Relaxed structures: CsCu2Cl3

Biaxial strain was applied to CsCu2Cl3 in the (001) plane. Positive strain is tensile. The atoms and the rest of the lattice relaxed, so that the only stress is the imposed one.

CsCu2Cl3 (Cmcm), unstable to distortion according to a learned potential, relaxed in r2SCAN (VASP):
{"group": "Cmcm", "cell": {"a": 9.812, "b": 12.212, "c": 5.262}, "sites": [["Cl", "4c", 0, 0.1029, 0.25], ["Cl", "8g", 0.2189, 0.3774, 0.25], ["Cs", "4c", 0, 0.3075, 0.75], ["Cu", "8e", 0.1704, 0, 0]]}

CsCu2Cl3 (Cmcm), -0.8% biaxial strain in the (001) plane, relaxed in r2SCAN (VASP):
{"group": "Cmcm", "cell": {"a": 9.731, "b": 12.111, "c": 5.3}, "sites": [["Cl", "4c", 0, 0.1049, 0.75], ["Cl", "8g", 0.2185, 0.3775, 0.75], ["Cs", "4c", 0, 0.3101, 0.25], ["Cu", "8e", 0.1689, 0, 0]]}

CsCu2Cl3 (Cmcm), -0.8% biaxial strain in the (001) plane, relaxed in PBEsol (GPAW):
{"group": "Cmcm", "cell": {"a": 9.633, "b": 12.12, "c": 5.194}, "sites": [["Cl", "4c", 0, 0.103, 0.25], ["Cl", "8g", 0.2167, 0.3758, 0.25], ["Cs", "4c", 0, 0.3045, 0.75], ["Cu", "8e", 0.1715, 0, 0]]}

CsCu2Cl3 (Cmcm), +0.8% biaxial strain in the (001) plane, relaxed in r2SCAN (VASP):
{"group": "Cmcm", "cell": {"a": 9.888, "b": 12.307, "c": 5.228}, "sites": [["Cl", "4c", 0, 0.102, 0.75], ["Cl", "8g", 0.2198, 0.3776, 0.75], ["Cs", "4c", 0, 0.3059, 0.25], ["Cu", "8e", 0.1701, 0, 0]]}

CsCu2Cl3 (Cmcm), +0.8% biaxial strain in the (001) plane, relaxed in PBEsol (GPAW):
{"group": "Cmcm", "cell": {"a": 9.788, "b": 12.316, "c": 5.132}, "sites": [["Cl", "4c", 0, 0.1002, 0.75], ["Cl", "8g", 0.2181, 0.3764, 0.75], ["Cs", "4c", 0, 0.3005, 0.25], ["Cu", "8e", 0.1721, 0, 0]]}

CsCu2Cl3 (Cmcm), +1.6% biaxial strain in the (001) plane, relaxed in r2SCAN (VASP):
{"group": "Cmcm", "cell": {"a": 9.967, "b": 12.404, "c": 5.197}, "sites": [["Cl", "4c", 0, 0.0998, 0.75], ["Cl", "8g", 0.2199, 0.3775, 0.75], ["Cs", "4c", 0, 0.303, 0.25], ["Cu", "8e", 0.172, 0, 0]]}

CsCu2Cl3 (Cmcm), +1.6% biaxial strain in the (001) plane, relaxed in PBEsol (GPAW):
{"group": "Cmcm", "cell": {"a": 9.866, "b": 12.413, "c": 5.105}, "sites": [["Cl", "4c", 0, 0.0991, 0.25], ["Cl", "8g", 0.2189, 0.3768, 0.25], ["Cs", "4c", 0, 0.2987, 0.75], ["Cu", "8e", 0.172, 0, 0]]}

CsCu2Cl3 (Cmcm), +1.6% biaxial strain in the (001) plane, other dimensions held, relaxed in r2SCAN (VASP):
{"group": "Cmcm", "cell": {"a": 9.967, "b": 12.404, "c": 5.263}, "sites": [["Cl", "4c", 0, 0.0993, 0.75], ["Cl", "8g", 0.2205, 0.3784, 0.75], ["Cs", "4c", 0, 0.3031, 0.25], ["Cu", "8e", 0.1716, 0, 0]]}

CsCu2Cl3 (Cmcm), +1.6% biaxial strain in the (001) plane, other dimensions held, relaxed in PBEsol (GPAW):
{"group": "Cmcm", "cell": {"a": 9.866, "b": 12.413, "c": 5.162}, "sites": [["Cl", "4c", 0, 0.0986, 0.25], ["Cl", "8g", 0.2195, 0.3775, 0.25], ["Cs", "4c", 0, 0.2987, 0.75], ["Cu", "8e", 0.1719, 0, 0]]}
